Relaxed structures: IrPt3Si4

In IrPt3Si4, one Si atom in 16 (site 4 of 4) was replaced by Zn, In or Sb. All runs used one cell of 32 atoms, in which the atoms and the lattice relaxed.

Zn substituting for Si (site 4 of 4) in IrPt3Si4 (Pm), 1 in 16, relaxed in PBE:
32
Lattice="-5.534 0 -6.075 5.5497 0 -6.0903 -5.5418 -7.1764 0.0076" pbc="T T T"
Pt -2.773 -5.382 -10.423
Pt -2.727 -1.805 -10.334
Si -4.562 -3.583 -9.578
Si 0.98 -0.006 -9.585
Si -6.478 -5.382 -8.581
Zn -0.977 -5.382 -8.569
Si -0.954 -1.818 -8.622
Pt -8.292 -7.159 -7.939
Pt -2.775 -3.545 -7.918
Pt 2.767 -0.043 -7.926
Ir -5.547 -3.552 -7.29
Ir -0.005 -0.036 -7.297
Ir 0.06 -3.471 -7.198
Si -3.807 -5.382 -6.658
Si -3.792 -1.787 -6.578
Si 1.75 -1.802 -6.585
Si -7.279 -7.154 -5.607
Si -7.279 -3.611 -5.607
Si -1.744 -3.58 -5.62
Si 3.798 -0.008 -5.627
Pt -5.484 -5.382 -4.943
Pt 0.009 -5.382 -4.873
Pt 0.033 -1.745 -4.851
Pt -5.509 -1.843 -4.843
Pt -2.729 -5.382 -4.259
Pt -2.735 -1.783 -4.252
Si -4.624 -7.12 -3.439
Si -4.624 -3.645 -3.439
Si -0.962 -1.77 -2.539
Pt -2.758 -3.605 -1.864
Ir 0.053 -0.117 -1.115
Si -3.911 -5.382 -0.574

In substituting for Si (site 4 of 4) in IrPt3Si4 (Pm), 1 in 16, relaxed in PBE:
32
Lattice="-5.6016 0 -6.0921 5.6062 0 -6.0972 -5.6039 -7.201 0.0025" pbc="T T T"
Pt -2.863 -5.401 -10.507
Pt -2.767 -1.806 -10.351
Si -4.649 -3.584 -9.603
Si 0.955 -0.016 -9.605
Si -6.556 -5.401 -8.58
In -1.021 -5.401 -8.567
Si -0.981 -1.823 -8.648
Pt -8.388 -7.172 -7.965
Pt -2.866 -3.506 -7.936
Pt 2.738 -0.094 -7.939
Ir -5.632 -3.547 -7.307
Ir -0.028 -0.053 -7.31
Ir 0.065 -3.415 -7.178
Si -3.865 -5.401 -6.697
Si -3.819 -1.775 -6.558
Si 1.785 -1.826 -6.561
Si -7.364 -7.177 -5.63
Si -7.364 -3.625 -5.63
Si -1.76 -3.581 -5.627
Si 3.844 -0.02 -5.629
Pt -5.51 -5.401 -4.98
Pt 0.005 -5.401 -4.878
Pt 0.024 -1.74 -4.852
Pt -5.579 -1.861 -4.85
Pt -2.727 -5.401 -4.279
Pt -2.769 -1.795 -4.256
Si -4.603 -7.181 -3.482
Si -4.603 -3.62 -3.482
Si -0.983 -1.777 -2.554
Pt -2.786 -3.629 -1.873
Ir 0.063 -0.185 -1.083
Si -3.978 -5.401 -0.593

Sb substituting for Si (site 4 of 4) in IrPt3Si4 (Pm), 1 in 16, relaxed in PBE:
32
Lattice="-5.5966 0 -6.0404 5.6168 0 -6.0593 -5.6067 -7.2865 0.0094" pbc="T T T"
Pt -2.844 -5.465 -10.385
Pt -2.746 -1.827 -10.256
Si -4.66 -3.625 -9.534
Si 0.947 -0.018 -9.544
Si -6.552 -5.465 -8.528
Sb -0.989 -5.465 -8.518
Si -0.946 -1.809 -8.549
Pt -8.397 -7.269 -7.893
Pt -2.862 -3.558 -7.875
Pt 2.745 -0.086 -7.885
Ir -5.631 -7.279 -7.232
Ir -5.631 -3.651 -7.232
Ir 0.038 -3.517 -7.147
Si -3.848 -5.465 -6.612
Si 1.765 -1.851 -6.547
Si -3.841 -1.792 -6.537
Si -7.375 -7.279 -5.573
Si -7.375 -3.651 -5.573
Si 3.853 -0.021 -5.556
Si -1.754 -3.622 -5.546
Pt -5.521 -5.465 -4.915
Pt 0.02 -5.465 -4.865
Pt -5.577 -1.866 -4.839
Pt 0.03 -1.777 -4.848
Pt -2.725 -5.465 -4.228
Pt -2.756 -1.816 -4.206
Si -4.557 -3.62 -3.507
Si 1.049 -0.023 -3.517
Si -0.956 -1.834 -2.499
Pt -2.801 -3.66 -1.853
Ir 0.027 -0.126 -1.097
Si -3.907 -5.465 -0.557
